Relaxed structures: PrCoC2

In PrCoC2, every Pr atom was replaced by Gd or Er. Each began in the structure of PrCoC2, and the atoms and the lattice relaxed within its symmetry.

PrCoC2 (Cc), spin-polarized, relaxed in PBEsol (VASP):
{"group": "Cc", "cell": {"a": 5.235, "b": 5.228, "c": 7.294, "beta": 100.88}, "sites": [["C", "4a", 0.0173, 0.4257, 0.5732], ["C", "4a", 0.1734, 0.3152, 0.7277], ["Co", "4a", 0.4425, 0.0674, 0.8068], ["Pr", "4a", 0.497, 0.4326, 0.5028]]}

PrCoC2 (Cc), spin-polarized, relaxed in HSE06 (our DFT code):
{"group": "Cc", "cell": {"a": 5.339, "b": 5.348, "c": 7.326, "beta": 101.73}, "sites": [["C", "4a", 0.0161, 0.4246, 0.5758], ["C", "4a", 0.169, 0.324, 0.7289], ["Co", "4a", 0.4438, 0.0735, 0.8066], ["Pr", "4a", 0.0013, 0.0718, 0.9992]]}

GdCoC2 (Cc), spin-polarized, relaxed in r2SCAN (our DFT code):
{"group": "Cc", "cell": {"a": 5.228, "b": 5.233, "c": 7.291, "beta": 101.09}, "sites": [["C", "4a", 0.0162, 0.4251, 0.5738], ["C", "4a", 0.172, 0.3179, 0.7283], ["Co", "4a", 0.4426, 0.0699, 0.8075], ["Gd", "4a", 0.4993, 0.4303, 0.5009]]}

GdCoC2 (Cc), spin-polarized, relaxed in HSE06 (our DFT code):
{"group": "Cc", "cell": {"a": 5.226, "b": 5.235, "c": 7.266, "beta": 101.26}, "sites": [["C", "4a", 0.0153, 0.4251, 0.5746], ["C", "4a", 0.1709, 0.3217, 0.7291], ["Co", "4a", 0.4436, 0.0721, 0.8078], ["Gd", "4a", 0.0004, 0.0703, 0.999]]}
